Tetragonal Zn2In2Se3S from first principles

Zn2In2Se3S was derived from InTe (Fm-3m) by replacing Te by Se, then replacing 25% of the Se by S in an ordered pattern, then replacing 50% of the In by Zn in an ordered pattern.

Method
We optimised the atoms and lattice with plane-wave r2SCAN in our DFT code, keeping the symmetry. For comparison we relaxed it with PBEsol (our DFT code) and the machine-learned potential PET-OMat-S.

Computing times, on virtual CPUs of a shared Intel Xeon (Granite Rapids) server
Method | k-points | One run
r2SCAN (our DFT code) | 7×7×7 | 1.8 min on 1 CPU
PBEsol (our DFT code) | 7×7×7 | 86 s on 1 CPU
r2SCAN+rVV10 (our DFT code) | 7×7×7 | 57 s on 1 CPU
PET-OMat-S | n/a | under 1 s on 1 CPU
One run is the wall time to compute the 8-atom cell from scratch, at fixed geometry with those k-points, plus any analysis of its bands, orbitals and charges, which differs between methods.

A machine-learned potential finds that this structure, once disturbed, distorts and gains at least 74 meV per atom. The formation energy's elemental references include the S8 molecule. The density of states is a broadened average over interpolated bands, and can be 20% or more from the value at the Fermi level itself.

Structure
The crystal is tetragonal (P4/mmm). Its primitive cell in POSCAR format:
Zn2In2Se3S
1.0
3.1927 -2.2576 -3.9103
-3.2026 -4.5291 0
-3.1927 2.2576 -3.9103
Zn In S Se
2 2 1 3
Direct
0 0 0
0.5 0 0.5
0 0.5 0.5
0.5 0.5 0
0.5 0.5 0.5
0.5 0 0
0 0.5 0
0 0 0.5

Properties
Property | Method and value
Formation energy (eV/atom) | r2SCAN gives −0.533, PBEsol gives −0.425, PET-OMat-S gives −0.409
Volume per atom (Å³) | r2SCAN gives 21.20, PBEsol gives 20.69, PET-OMat-S gives 21.93
Bulk modulus (GPa) | PBEsol gives 73, PET-OMat-S gives 61
Density of states within 0.4 eV of E_F (states/eV per atom) | r2SCAN gives 0.22, PBEsol gives 0.22

It has no band gap in r2SCAN, and the states at the Fermi level are mainly Zn s, In s and Se p. BLYP in the program Quantum ESPRESSO disagrees on the volume per atom, giving 23.50 Å³.

Stability
At 0 K, r2SCAN finds it unstable, with imaginary vibration at the zone centre (down to 85i cm⁻¹).